Computed properties of Y3Ru2Pb (P4/mmm)

Y3Ru2Pb was built from Y3Ru2In (P4/mmm) by replacing In by Pb.

How was it computed?
Structure relaxed by PBEsol in a DFT program. Relaxed separately: the hybrid HSE06, the hybrid HSE12s+SOC and the machine-learned potential PET-OMat-S.

Computing times, on virtual CPUs of a shared AMD EPYC server
Method | k-points | One run
PBEsol | 12×12×4 | 66 s on 1 CPU
r2SCAN | 12×12×4 | 42 s on 1 CPU
HSE12s+SOC | 10×10×3 | 2.9 min on 16 CPUs
HSE06 | 10×10×3 | 38 s on 6 CPUs
PET-OMat-S | n/a | under 1 s on 1 CPU
One run is the wall time to compute the 6-atom cell from scratch, at fixed geometry with those k-points, plus any analysis of its bands, orbitals and charges, which differs between methods.

PBEsol: This metal's shear constants change too much with the k-mesh or smearing to give. HSE06 tends to make a metal's bands too wide and its moments too large, so a GGA is often nearer to measurement. HSE12s+SOC tends to make a metal's bands too wide and its moments too large, so a GGA is often nearer to measurement. HSE12s is a refit of the screened hybrid HSE06, with more exact exchange of half the range. The density of states is a broadened average over interpolated bands, and can be 20% or more from the value at the Fermi level itself.

What does the calculation predict?
Property | PBEsol | HSE06 | HSE12s+SOC | PET-OMat-S
Formation energy (eV/atom) | −0.376 | −0.525 | n/a | −0.399
Volume per atom (Å³) | 21.89 | 22.24 | 22.19 | 22.84
Bulk modulus (GPa) | 82 | 89 | n/a | 77
Density of states at E_F (states/eV per atom) | 0.61 | 0.43 | 0.47 | n/a
Highest phonon at Γ (cm⁻¹) | 210 | 218 | n/a | 208

It has no band gap in PBEsol, and the states at the Fermi level are mainly Ru d and Y d. It has none in HSE12s+SOC or HSE06 either.

What is known of its stability?
At 0 K, PBEsol finds no imaginary vibration at the zone centre.

Where are the atoms?
The crystal is tetragonal (P4/mmm). Its primitive cell in POSCAR format:
Y3Ru2Pb
1.0
3.369 0 0
0 0 -3.369
0 11.5718 0
Y Ru Pb
3 2 1
Direct
0 0 0
0 0 0.288
0 0 0.712
0.5 0.5 0.1485
0.5 0.5 0.8515
0.5 0.5 0.5